Relaxed structures: Ge4Si3C3

Hydrostatic pressure was applied to Ge4Si3C3. The atoms and the lattice relaxed at each pressure.

Ge4Si3C3 (R3m), at 1.5 GPa, relaxed in PBEsol (VASP):
{"group": "R3m", "cell": {"a": 3.499, "c": 44.018}, "sites": [["C", "3a", 0, 0, 0.2951], ["C", "3a", 0, 0, 0.5075], ["C", "3a", 0, 0, 0.85], ["Ge", "3a", 0, 0, 0.053], ["Ge", "3a", 0, 0, 0.2494], ["Ge", "3a", 0, 0, 0.4634], ["Ge", "3a", 0, 0, 0.6936], ["Si", "3a", 0, 0, 0.1062], ["Si", "3a", 0, 0, 0.6397], ["Si", "3a", 0, 0, 0.8921]]}

Ge4Si3C3 (R3m), at 3 GPa, relaxed in PBEsol (VASP):
{"group": "R3m", "cell": {"a": 3.472, "c": 43.994}, "sites": [["C", "3a", 0, 0, 0.15], ["C", "3a", 0, 0, 0.4924], ["C", "3a", 0, 0, 0.7048], ["Ge", "3a", 0, 0, 0.3067], ["Ge", "3a", 0, 0, 0.5364], ["Ge", "3a", 0, 0, 0.7504], ["Ge", "3a", 0, 0, 0.9469], ["Si", "3a", 0, 0, 0.108], ["Si", "3a", 0, 0, 0.3604], ["Si", "3a", 0, 0, 0.894]]}
